Relaxed structures: NaS2

In NaS2, one S atom in 16 (4-fold site) was replaced by P, As or Se. All runs used one cell of 24 atoms, in which the atoms and the lattice relaxed.

P substituting for S (4-fold site) in NaS2 (I-42d), 1 in 16, spin-polarized, relaxed in PBE (GPAW):
24
Lattice="-4.7869 4.9473 5.9718 4.9171 -4.9443 6.0773 4.7022 4.8591 -5.9694" pbc="T T T"
S 5.058 2.405 -2.393
Na 2.325 2.618 -1.574
S 3.38 6.059 -1.284
S 2.452 0.206 0.542
S 7.331 -0.372 0.674
Na -0.098 4.918 0.955
S 3.26 3.474 1.15
Na 6.979 2.367 1.571
S 3.659 1.395 1.764
Na 0.086 0.032 2.135
P 2.375 4.572 2.616
S -0.18 2.55 3.524
S 3.453 -1.163 4.288
S 6.29 1.123 4.267
Na 2.486 2.119 4.549
S 1.443 -1.154 4.808
Na 0.129 4.92 5.087
S 4.535 -2.454 5.543
S 5.197 2.362 5.56
S 1.171 1.44 7.256
Na -2.093 2.465 7.462
S 1.21 3.442 7.805
S 2.417 0.29 8.497
Na 0.192 -0.019 10.254

As substituting for S (4-fold site) in NaS2 (I-42d), 1 in 16, spin-polarized, relaxed in PBE (GPAW):
24
Lattice="-4.9046 4.8542 5.8929 4.9389 -5.0112 6.049 4.8326 4.9386 -6.0212" pbc="T T T"
Na 4.869 4.873 -3.948
S 5.167 2.411 -2.426
Na 2.459 2.683 -1.462
S 3.347 6.047 -1.297
S 2.437 0.257 0.539
S 7.397 -0.403 0.579
Na -0.212 5.026 0.631
S 3.64 3.398 1.277
Na 7.222 2.35 1.507
S 6.105 -1.508 1.81
S 3.716 1.304 1.821
As 2.181 4.561 2.455
S -0.301 2.401 3.535
S 3.483 -1.272 4.235
S 6.292 1.089 4.163
Na 2.407 2.094 4.458
S 1.481 -1.26 4.807
Na 0.008 4.827 5.007
S 5.178 2.427 5.344
S 4.605 -2.58 5.442
S 1.193 1.337 7.182
Na -2.205 2.419 7.344
S 2.521 0.234 8.383
Na 0.177 -0.134 9.898

Se substituting for S (4-fold site) in NaS2 (I-42d), 1 in 16, relaxed in PBE (GPAW):
24
Lattice="-4.8312 4.8179 5.9482 4.8528 -4.9077 6.0393 4.8539 4.9304 -6.0217" pbc="T T T"
Na 4.856 4.871 -3.945
S 5.194 2.398 -2.457
Na 2.449 2.663 -1.491
S 3.423 6.027 -1.274
S 2.388 0.307 0.542
S 7.299 -0.319 0.589
Na -0.059 4.94 0.796
S 3.758 3.375 1.224
Na 7.13 2.443 1.506
S 6.002 -1.433 1.806
S 3.69 1.385 1.785
Se 2.328 4.649 2.457
S -0.304 2.403 3.546
S 6.274 1.15 4.208
S 3.435 -1.184 4.254
Na 2.43 2.199 4.5
S 1.429 -1.22 4.789
Na 0.027 4.821 5.024
S 5.166 2.473 5.404
S 4.555 -2.478 5.47
S 1.177 1.379 7.216
Na -2.153 2.436 7.4
S 2.476 0.273 8.438
Na 0.06 -0.059 9.937
